Relaxed structures: MgZn2O3

In MgZn2O3, every Mg atom was replaced by Ca, Cu or Cd. Each began in the structure of MgZn2O3, and the atoms and the lattice relaxed within its symmetry.

CaZn2O3 (P3m1), relaxed in r2SCAN (VASP):
{"group": "P3m1", "cell": {"a": 3.4, "c": 16.382}, "sites": [["Ca", "1a", 0, 0, 0.1512], ["Ca", "1c", "2/3", "1/3", 0.3465], ["O", "1a", 0, 0, 0.2909], ["O", "1a", 0, 0, 0.6417], ["O", "1a", 0, 0, 0.9473], ["O", "1c", "2/3", "1/3", 0.0992], ["O", "1c", "2/3", "1/3", 0.4866], ["O", "1c", "2/3", "1/3", 0.7944], ["Zn", "1a", 0, 0, 0.5218], ["Zn", "1a", 0, 0, 0.827], ["Zn", "1c", "2/3", "1/3", 0.6741], ["Zn", "1c", "2/3", "1/3", 0.9799]]}

CaZn2O3 (P3m1), relaxed in PBEsol (VASP):
{"group": "P3m1", "cell": {"a": 3.389, "c": 16.325}, "sites": [["Ca", "1a", 0, 0, 0.1519], ["Ca", "1c", "2/3", "1/3", 0.3457], ["O", "1a", 0, 0, 0.2908], ["O", "1a", 0, 0, 0.6409], ["O", "1a", 0, 0, 0.9482], ["O", "1c", "2/3", "1/3", 0.1007], ["O", "1c", "2/3", "1/3", 0.4852], ["O", "1c", "2/3", "1/3", 0.7945], ["Zn", "1a", 0, 0, 0.5205], ["Zn", "1a", 0, 0, 0.8275], ["Zn", "1c", "2/3", "1/3", 0.6737], ["Zn", "1c", "2/3", "1/3", 0.9811]]}

CuZn2O3 (P3m1), relaxed in r2SCAN (VASP):
{"group": "P3m1", "cell": {"a": 3.214, "c": 15.665}, "sites": [["Cu", "1a", 0, 0, 0.1677], ["Cu", "1c", "2/3", "1/3", 0.3317], ["O", "1a", 0, 0, 0.2934], ["O", "1a", 0, 0, 0.625], ["O", "1a", 0, 0, 0.9608], ["O", "1c", "2/3", "1/3", 0.1294], ["O", "1c", "2/3", "1/3", 0.4587], ["O", "1c", "2/3", "1/3", 0.7927], ["Zn", "1a", 0, 0, 0.4982], ["Zn", "1a", 0, 0, 0.8342], ["Zn", "1c", "2/3", "1/3", 0.0028], ["Zn", "1c", "2/3", "1/3", 0.6661]]}

CuZn2O3 (P3m1), relaxed in PBEsol (VASP):
{"group": "P3m1", "cell": {"a": 3.205, "c": 15.671}, "sites": [["Cu", "1a", 0, 0, 0.1678], ["Cu", "1c", "2/3", "1/3", 0.3313], ["O", "1a", 0, 0, 0.2928], ["O", "1a", 0, 0, 0.6246], ["O", "1a", 0, 0, 0.9609], ["O", "1c", "2/3", "1/3", 0.1298], ["O", "1c", "2/3", "1/3", 0.4577], ["O", "1c", "2/3", "1/3", 0.7927], ["Zn", "1a", 0, 0, 0.4981], ["Zn", "1a", 0, 0, 0.8348], ["Zn", "1c", "2/3", "1/3", 0.0036], ["Zn", "1c", "2/3", "1/3", 0.6665]]}

CdZn2O3 (P3m1), relaxed in r2SCAN (VASP):
{"group": "P3m1", "cell": {"a": 3.335, "c": 16.566}, "sites": [["Cd", "1a", 0, 0, 0.1585], ["Cd", "1c", "2/3", "1/3", 0.3494], ["O", "1a", 0, 0, 0.2904], ["O", "1a", 0, 0, 0.6375], ["O", "1a", 0, 0, 0.9467], ["O", "1c", "2/3", "1/3", 0.1001], ["O", "1c", "2/3", "1/3", 0.4831], ["O", "1c", "2/3", "1/3", 0.7921], ["Zn", "1a", 0, 0, 0.5188], ["Zn", "1a", 0, 0, 0.828], ["Zn", "1c", "2/3", "1/3", 0.6734], ["Zn", "1c", "2/3", "1/3", 0.9827]]}

CdZn2O3 (P3m1), relaxed in PBEsol (VASP):
{"group": "P3m1", "cell": {"a": 3.326, "c": 16.546}, "sites": [["Cd", "1a", 0, 0, 0.159], ["Cd", "1c", "2/3", "1/3", 0.3494], ["O", "1a", 0, 0, 0.2903], ["O", "1a", 0, 0, 0.6373], ["O", "1a", 0, 0, 0.9469], ["O", "1c", "2/3", "1/3", 0.1003], ["O", "1c", "2/3", "1/3", 0.4826], ["O", "1c", "2/3", "1/3", 0.7921], ["Zn", "1a", 0, 0, 0.5184], ["Zn", "1a", 0, 0, 0.8281], ["Zn", "1c", "2/3", "1/3", 0.6732], ["Zn", "1c", "2/3", "1/3", 0.9829]]}

CdZn2O3 (P3m1), held on the lattice of MgZn2O3, relaxed in r2SCAN (VASP):
{"group": "P3m1", "cell": {"a": 3.253, "c": 15.515}, "sites": [["Cd", "1a", 0, 0, 0.1569], ["Cd", "1c", "2/3", "1/3", 0.3509], ["O", "1a", 0, 0, 0.292], ["O", "1a", 0, 0, 0.6408], ["O", "1a", 0, 0, 0.9478], ["O", "1c", "2/3", "1/3", 0.099], ["O", "1c", "2/3", "1/3", 0.4885], ["O", "1c", "2/3", "1/3", 0.7942], ["Zn", "1a", 0, 0, 0.5175], ["Zn", "1a", 0, 0, 0.8246], ["Zn", "1c", "2/3", "1/3", 0.6709], ["Zn", "1c", "2/3", "1/3", 0.9777]]}

CdZn2O3 (P3m1), held on the lattice of MgZn2O3, relaxed in PBEsol (VASP):
{"group": "P3m1", "cell": {"a": 3.254, "c": 15.52}, "sites": [["Cd", "1a", 0, 0, 0.1573], ["Cd", "1c", "2/3", "1/3", 0.3509], ["O", "1a", 0, 0, 0.292], ["O", "1a", 0, 0, 0.6408], ["O", "1a", 0, 0, 0.9478], ["O", "1c", "2/3", "1/3", 0.0992], ["O", "1c", "2/3", "1/3", 0.4883], ["O", "1c", "2/3", "1/3", 0.7942], ["Zn", "1a", 0, 0, 0.5173], ["Zn", "1a", 0, 0, 0.8244], ["Zn", "1c", "2/3", "1/3", 0.6707], ["Zn", "1c", "2/3", "1/3", 0.9777]]}
